Relaxed structures: V2GeO6

Films of V2GeO6 with (100) faces were cut to different thicknesses. Each has the bulk's composition, and bare surfaces. Indices refer to the conventional cell of the ordered crystal (C2/m). The in-plane lattice was held at the bulk's, and all atoms relaxed.

V2GeO6 (C2/m), spin-polarized, relaxed in PBEsol:
{"group": "C2/m", "cell": {"a": 13.788, "b": 2.849, "c": 4.641, "beta": 93.58}, "sites": [["Ge", "2a", 0, 0, 0], ["O", "4i", 0.0646, 0.5, 0.8236], ["O", "4i", 0.0958, 0, 0.3132], ["O", "4i", 0.2305, 0, 0.707], ["V", "4i", 0.1572, 0.5, 0.5337]]}

The (100) surface of V2GeO6 (C2/m), 6.9 Å film, spin-polarized, relaxed in r2SCAN:
9
Lattice="4.6313 0.0002 0 -0.0001 2.856 0 0 0 19.3452" pbc="T T F"
O 3.168 1.429 6.514
V 2.793 0.001 7.558
O 1.634 1.429 8.28
O 4.117 0.001 8.838
Ge 0.431 1.429 9.673
O 1.376 0.001 10.507
O 3.858 1.429 11.065
V 2.7 0.001 11.787
O 2.325 1.429 12.831

The (100) surface of V2GeO6 (C2/m), 6.9 Å film, spin-polarized, relaxed in PBEsol:
9
Lattice="4.6409 0.0002 0 -0.0001 2.8488 0 0 0 19.3452" pbc="T T F"
O 3.207 1.425 6.524
V 2.802 0.001 7.553
O 1.646 1.425 8.272
O 4.125 0.001 8.83
Ge 0.432 1.425 9.673
O 1.379 0.001 10.516
O 3.859 1.425 11.074
V 2.702 0.001 11.792
O 2.297 1.425 12.821

The (100) surface of V2GeO6 (C2/m), 13.8 Å film, spin-polarized, relaxed in r2SCAN:
18
Lattice="4.6313 0.0002 0 -0.0001 2.856 0 0 0 26.2258" pbc="T T F"
O 3.451 1.429 6.517
V 3.086 0.001 7.564
O 1.927 1.429 8.271
O 4.403 0.001 8.793
Ge 0.735 1.429 9.695
O 1.569 0.001 10.523
O 3.941 1.429 10.958
V 3.091 0.001 11.88
O 2.015 1.429 12.757
O 3.909 0.002 13.469
V 2.833 1.43 14.346
O 1.983 0.001 15.268
O 4.355 1.429 15.703
Ge 0.557 0.001 16.531
O 1.52 1.429 17.433
O 3.996 0.001 17.955
V 2.838 1.43 18.662
O 2.473 0.001 19.709

The (100) surface of V2GeO6 (C2/m), 13.8 Å film, spin-polarized, relaxed in PBEsol:
18
Lattice="4.6409 0.0002 0 -0.0001 2.8488 0 0 0 26.2258" pbc="T T F"
O 3.277 1.426 6.533
V 2.9 0.001 7.586
O 1.748 1.426 8.284
O 4.22 0.001 8.794
Ge 0.542 1.426 9.729
O 1.392 0.001 10.543
O 3.758 1.426 10.975
V 2.883 2.848 11.925
O 1.927 1.424 12.814
O 4.009 0.002 13.412
V 3.053 1.427 14.301
O 2.178 0.001 15.251
O 4.544 1.426 15.683
Ge 0.753 0.001 16.497
O 1.715 1.426 17.432
O 4.187 0.001 17.942
V 3.036 1.426 18.64
O 2.659 0.001 19.693

The (100) surface of V2GeO6 (C2/m), 20.6 Å film, spin-polarized, relaxed in r2SCAN:
27
Lattice="4.6313 0.0002 0 -0.0001 2.856 0 0 0 33.1065" pbc="T T F"
O 3.679 1.43 6.502
V 3.323 0.001 7.547
O 2.156 1.43 8.24
O 0.002 0.002 8.751
Ge 0.978 1.43 9.687
O 1.81 0.002 10.488
O 4.178 1.43 10.916
V 3.348 0.002 11.893
O 2.321 1.43 12.714
O 4.223 0.002 13.436
V 3.172 1.43 14.382
O 2.239 0.002 15.213
O 4.624 1.43 15.689
Ge 0.862 0.002 16.553
O 1.73 1.429 17.417
O 4.115 0.001 17.894
V 3.183 1.429 18.725
O 2.131 0.001 19.671
O 4.033 1.429 20.392
V 3.007 0.001 21.213
O 2.176 1.429 22.19
O 4.544 0.001 22.618
Ge 0.745 1.429 23.42
O 1.721 0.001 24.355
O 4.199 1.43 24.866
V 3.032 0.002 25.559
O 2.675 1.429 26.604

The (100) surface of V2GeO6 (C2/m), 20.6 Å film, spin-polarized, relaxed in PBEsol:
27
Lattice="4.6409 0.0002 0 -0.0001 2.8488 0 0 0 33.1065" pbc="T T F"
O 3.601 1.426 6.492
V 3.227 0.001 7.546
O 2.076 1.426 8.244
O 4.546 0.001 8.752
Ge 0.87 1.426 9.689
O 1.707 0.001 10.509
O 4.068 1.426 10.931
V 3.231 0.002 11.903
O 2.248 1.426 12.745
O 4.192 0.001 13.432
V 3.187 1.426 14.373
O 2.263 0.002 15.217
O 4.632 1.426 15.676
Ge 0.863 0.002 16.553
O 1.735 1.426 17.43
O 4.104 0.002 17.889
V 3.18 1.426 18.734
O 2.176 0.002 19.675
O 4.12 1.426 20.361
V 3.137 0.001 21.203
O 2.299 1.426 22.175
O 0.019 0.002 22.598
Ge 0.856 1.426 23.417
O 1.822 0.002 24.354
O 4.292 1.426 24.862
V 3.141 0.002 25.56
O 2.766 1.426 26.614
